Trigonal MgV2O4 from first principles

The starting structure is a calculated one from the Alexandria database (agm003274666).

How was it computed?
Structure relaxed by r2SCAN in the program VASP. Also run on that structure: the hybrid HSE06 (VASP). Relaxed separately: PBEsol (VASP).

Computing times, on virtual CPUs of a shared Intel Xeon server
Method | k-points | One run
r2SCAN (VASP) | 7×7×7 | not given
r2SCAN (GPAW) | 7×7×7 | 15 min on 8 CPUs
PBEsol (VASP) | 7×7×7 | not given
SCAN+rVV10 (VASP) | 7×7×7 | not given
HSE06 (VASP) | 6×6×6 | not given
PBEsol+DMFT (w2dynamics) | 6×6×6 | not given
One run is the wall time to compute the 14-atom cell from scratch, at fixed geometry with those k-points, plus any analysis of its bands, orbitals and charges, which differs between methods. HSE06 (VASP) takes its exact exchange from every second k-point along each axis. DMFT's k-points and times are for primitive cells, which can have fewer atoms, and one run covers its bands and all the iterations of its loop.

Bulk MgV2O4 was computed with parallel spins. At its relaxed geometry under PBEsol, one antiparallel start ends about 85 meV per magnetic atom lower, so the moment, gap and stability given are not the ground state's. That test may not hold for r2SCAN, which finds much larger moments.

What does the calculation predict?
Band gap (eV): r2SCAN gives 0.02, HSE06 gives 2.21, PBEsol gives 0.00
Formation energy (eV/atom): r2SCAN gives −2.757
Spin moment per atom (μB): r2SCAN gives 0.57, HSE06 gives 0.57, PBEsol gives 0.41
Volume per atom (Å³): r2SCAN gives 10.53

The r2SCAN gap is so narrow that the bands may be crossed or inverted. Dynamical mean-field theory (PBEsol+DMFT in w2dynamics; U = 5.8 eV and J = 0.64 eV on V d; a static U of 8 eV on O p) describes the paramagnet at 600 K. Such results depend on U and J, and some true Mott insulators stay metals. The paramagnet is a bad metal, in which d electrons of V scatter too strongly to form quasiparticles, so it has no mass enhancement. It has unscreened d moments of up to 1.9 μB.

What has been measured?
A sample of this composition has been made, with a cell that fits Fd-3m (quoted by Bosi et al., 2016).

What is known of its stability?
At 0 K, the machine-learned potential PET-OMat-S finds no imaginary vibration at the zone centre.

Where are the atoms?
{"space_group": "R3m (No. 160, hexagonal axes)", "abc_angstrom": [5.883, 5.883, 14.76], "angles": [90, 90, 120], "sites": [["O", "3a", 0, 0, 0.7572], ["O", "3a", 0, 0, 0.2423], ["O", "9b", 0.5133, 0.0267, 0.2488], ["O", "9b", 0.1599, 0.3197, 0.0904], ["Mg", "3a", 0, 0, 0.0028], ["Mg", "3a", 0, 0, 0.6221], ["V", "3a", 0, 0, 0.3753], ["V", "9b", 0.347, 0.1735, 0.1683]]}